Crystal record: K2MgO2 (Immm)

K2MgO2 was derived from Ag2PdO2 (Immm) by replacing Ag by K, then replacing Pd by Mg.

We optimised the atoms and lattice with plane-wave PBEsol in VASP, keeping the symmetry. We then ran the hybrid HSE06@PBE (GPAW) on the result. For comparison we relaxed it with the machine-learned potential MACE-MPA-0 and SCAN (VASP).

Computing times, on virtual CPUs of a shared server
Method | k-points | One run
PBEsol (VASP) | 8×8×8 | not given
SCAN (VASP) | 8×8×8 | not given
HSE06@PBE (GPAW) | 4×4×4 | 5.5 min on 2 CPUs
MACE-MPA-0 | n/a | under 1 s on 1 CPU
One run is the wall time to compute the 5-atom cell from scratch, at fixed geometry with those k-points, plus any analysis of its bands, orbitals and charges, which differs between methods.

A machine-learned potential finds that this structure, once disturbed, distorts and gains at least 174 meV per atom.

data_K2MgO2
_symmetry_space_group_name_H-M 'Immm'
_symmetry_Int_Tables_number 71
_cell_length_a 3.092
_cell_length_b 5.255
_cell_length_c 11.029
_cell_angle_alpha 90
_cell_angle_beta 90
_cell_angle_gamma 90
loop_
_atom_site_label
_atom_site_fract_x
_atom_site_fract_y
_atom_site_fract_z
O1 0.5 0 0.1235
Mg1 0 0 0
K1 0 0 0.3095

K has 4 O at 2.57 to 2.73 Å; Mg has 4 O at 2.06 Å.

At 0 K, PBEsol finds no imaginary vibration at the zone centre, though MACE-MPA-0 finds it unstable, with imaginary vibration in a supercell of 80 atoms (down to 125i cm⁻¹).

Band gap (eV): PBEsol gives 1.13, HSE06@PBE gives 2.62, SCAN gives 1.47
Formation energy (eV/atom): PBEsol gives −1.594, MACE-MPA-0 gives −1.649, SCAN gives −1.756
Volume per atom (Å³): PBEsol gives 17.92, MACE-MPA-0 gives 18.68, SCAN gives 17.84
Bulk modulus (GPa): PBEsol gives 43, MACE-MPA-0 gives 33
Harmonic-mean electron mass (m_e): PBEsol gives 0.357
Shear modulus (GPa): PBEsol gives 13, MACE-MPA-0 gives 12

In PBEsol the gap is nearly direct; the valence edge is mainly O p; the conduction edge is mainly K s and O s.